Trigonal CdMg6Se3Te4 from first principles

This crystal was derived from CdZn6Se3Te4 (R3m; itself made from ZnTe by substitution) by replacing Zn by Mg.

Method
r2SCAN: meta-GGA DFT (VASP), gave the structure
PBEsol: plane-wave DFT (VASP), relaxed for itself
PET-OMat-S: machine-learned potential, relaxed for itself

Computing times, on virtual CPUs of a shared AMD EPYC server
Method | k-points | One run
r2SCAN (VASP) | 7×7×7 | 5.1 min on 12 CPUs
PBEsol (VASP) | 7×7×7 | 3.1 min on 4 CPUs
LAK (VASP) | 7×7×7 | 53 min on 4 CPUs
PET-OMat-S | n/a | under 1 s on 1 CPU
One run is the wall time to compute the 14-atom cell from scratch, at fixed geometry with those k-points, plus any analysis of its bands, orbitals and charges, which differs between methods.

Spin-orbit coupling is left out of the properties listed below, though the crystal holds Te.

Structure
data_CdMg6Se3Te4
_symmetry_space_group_name_H-M 'R3m'
_symmetry_Int_Tables_number 160
_cell_length_a 4.42
_cell_length_b 4.42
_cell_length_c 75.922
_cell_angle_alpha 90
_cell_angle_beta 90
_cell_angle_gamma 120
loop_
_atom_site_label
_atom_site_fract_x
_atom_site_fract_y
_atom_site_fract_z
Mg1 0 0 0.6493
Mg2 0 0 0.2137
Mg3 0 0 0.4967
Mg4 0 0 0.7797
Mg5 0 0 0.0696
Mg6 0 0 0.3594
Se1 0 0 0.1035
Se2 0 0 0.3933
Se3 0 0 0.6832
Cd1 0 0 0.932
Te1 0 0 0.9691
Te2 0 0 0.2505
Te3 0 0 0.5335
Te4 0 0 0.8165

Properties
Property | r2SCAN | PBEsol | PET-OMat-S
Band gap (eV) | 1.78 | 1.18 | n/a
Formation energy (eV/atom) | −1.134 | −0.902 | −0.953
Volume per atom (Å³) | 30.58 | 30.29 | 31.42
Bulk modulus (GPa) | n/a | n/a | 38
Harmonic-mean electron mass (m_e) | 0.214 | 0.172 | n/a
Harmonic-mean hole mass (m_e) | 0.41 | 0.36 | n/a

In r2SCAN the gap is direct; the valence edge is mainly Te p.

Stability
At 0 K, PET-OMat-S finds no imaginary vibration in a supercell of 56 atoms.